Relaxed structures: SnSi7C8

One point defect at a time was put into SnSi7C8: Si vacancy (site 1 of 7); Si vacancy (site 4 of 7). The perfect cell has 32 atoms. Its lattice was held, and the atoms relaxed.

SnSi7C8 (Pm), relaxed in r2SCAN (VASP):
{"group": "Pm", "cell": {"a": 5.441, "b": 3.136, "c": 10.292, "beta": 90.03}, "sites": [["C", "1a", 0.3336, 0, 0.7502], ["C", "1a", 0.6681, 0, 0.2503], ["C", "1a", 0.972, 0, 0.5164], ["C", "1a", 0.998, 0, 0.9959], ["C", "1b", 0.1664, 0.5, 0.2296], ["C", "1b", 0.5025, 0.5, 0.9988], ["C", "1b", 0.5254, 0.5, 0.5071], ["C", "1b", 0.8325, 0.5, 0.755], ["Si", "1a", 0.3342, 0, 0.937], ["Si", "1a", 0.6691, 0, 0.4419], ["Si", "1a", 0.9952, 0, 0.6951], ["Si", "1a", 0.9976, 0, 0.1785], ["Si", "1b", 0.5034, 0.5, 0.1838], ["Si", "1b", 0.5045, 0.5, 0.691], ["Si", "1b", 0.8326, 0.5, 0.9368], ["Sn", "1b", 0.165, 0.5, 0.4365]]}

A neutral Si vacancy (site 1 of 7) in SnSi7C8 (Pm), 32-atom cell, relaxed in r2SCAN (VASP):
31
Lattice="0 -6.2725 0 5.4413 -3.1362 0.0016 0.0029 3.1362 10.292" pbc="T T T"
C 5.3 -9.147 0.011
C 2.957 -7.841 0.034
C 5.3 -6.534 0.011
Si 2.705 -4.704 1.875
Si 0.003 -3.154 1.856
Si 2.71 -1.568 1.911
Si 0.003 0.018 1.856
C 4.542 -4.704 2.341
C 4.53 -7.841 2.457
C 1.804 -6.268 2.559
C 1.804 -3.14 2.559
Sn 4.554 -4.704 4.493
Si 1.804 -3.14 4.549
Si 1.804 0.004 4.549
Sn 4.553 -1.568 4.556
C 2.593 -4.704 5.21
C 2.578 -1.568 5.209
C 0.166 -3.126 5.332
C 0.166 -0.01 5.332
Si 2.688 -4.704 7.13
Si 2.696 -1.568 7.085
Si 0.041 -3.146 7.189
Si 0.041 0.01 7.189
C 3.627 -3.131 7.694
C 3.627 -0.006 7.694
C 0.918 1.568 7.698
C 0.927 -1.568 7.752
Si 3.602 -3.119 9.578
Si 0.953 -1.568 9.581
Si 3.602 -0.017 9.578
C 2.715 -1.568 10.264

A neutral Si vacancy (site 1 of 7) in SnSi7C8 (Pm), 32-atom cell, relaxed in PBE (VASP):
31
Lattice="0 -6.3075 0 5.471 -3.1538 0.0012 0.0023 3.1538 10.3473" pbc="T T T"
C 5.333 -9.206 0.009
C 2.966 -7.884 0.034
C 5.333 -6.563 0.009
Si 2.719 -4.731 1.887
Si 0.004 -3.171 1.863
Si 2.724 -1.577 1.919
Si 0.004 0.018 1.863
C 4.566 -4.731 2.351
C 4.555 -7.884 2.465
C 1.814 -6.304 2.574
C 1.814 -3.158 2.574
Sn 4.579 -4.731 4.515
Si 1.815 -3.157 4.571
Sn 4.578 -1.577 4.578
Si 1.815 0.004 4.571
C 2.605 -4.731 5.239
C 2.591 -1.577 5.237
C 0.168 -3.144 5.364
C 0.168 -0.009 5.364
Si 2.71 -1.577 7.124
Si 2.705 -4.731 7.168
Si 0.038 -3.162 7.23
Si 0.038 0.008 7.23
C 3.645 -3.148 7.736
C 3.645 -0.006 7.736
C 0.921 1.577 7.734
C 0.931 -1.577 7.795
Si 3.622 -3.138 9.633
Si 0.955 -1.577 9.637
Si 3.622 -0.016 9.633
C 2.729 -1.577 10.321

A neutral Si vacancy (site 4 of 7) in SnSi7C8 (Pm), 32-atom cell, relaxed in r2SCAN (VASP):
31
Lattice="0 -6.2725 0 5.4413 -3.1362 0.0016 0.0029 3.1362 10.292" pbc="T T T"
Si 2.657 -4.682 1.833
Si 0.031 -3.136 1.771
Si 2.657 -1.59 1.833
C 4.382 -7.612 2.409
C 4.382 -4.932 2.409
C 1.786 -3.136 2.569
C 2.163 -6.272 2.693
Sn 4.578 -4.691 4.484
Sn 4.578 -1.581 4.484
Si 1.815 -3.136 4.57
Si 1.905 0 4.591
C 2.625 -4.681 5.248
C 2.625 -1.592 5.248
C 0.162 -3.136 5.319
C 0.215 0 5.287
Si 2.703 -4.697 7.129
Si 2.703 -1.576 7.129
Si 0.019 -3.136 7.166
Si 0.043 0 7.157
C 3.64 -3.136 7.728
C 3.613 0 7.718
C 0.911 -1.57 7.766
C 0.911 1.57 7.766
Si 3.607 -3.136 9.643
Si 0.868 -1.592 9.654
Si 3.602 0 9.653
Si 0.868 1.592 9.654
C 5.391 -6.272 10.16
C 5.439 -3.136 10.222
C 2.671 -1.572 10.259
C 2.671 1.572 10.259

A neutral Si vacancy (site 4 of 7) in SnSi7C8 (Pm), 32-atom cell, relaxed in PBE (VASP):
31
Lattice="0 -6.3075 0 5.471 -3.1538 0.0012 0.0023 3.1538 10.3473" pbc="T T T"
Si 2.673 -4.71 1.848
Si 0.032 -3.154 1.785
Si 2.673 -1.598 1.848
C 4.413 -7.665 2.417
C 4.413 -4.95 2.417
C 1.797 -3.154 2.585
C 2.172 -6.308 2.708
Sn 4.602 -4.718 4.503
Sn 4.602 -1.59 4.503
Si 1.825 -3.154 4.592
Si 1.916 0 4.613
C 2.638 -4.706 5.277
C 2.638 -1.601 5.277
C 0.216 0 5.318
C 0.162 -3.154 5.35
Si 2.717 -4.722 7.168
Si 0.017 -3.154 7.208
Si 2.717 -1.585 7.168
Si 0.042 0 7.197
C 3.658 -3.154 7.771
C 0.915 -1.579 7.808
C 3.63 0 7.76
C 0.915 1.579 7.808
Si 3.625 -3.154 9.696
Si 0.872 -1.598 9.706
Si 3.616 0 9.704
Si 0.872 1.598 9.706
C 5.417 -6.308 10.205
C 5.468 -3.154 10.277
C 2.684 -1.581 10.315
C 2.684 1.581 10.315
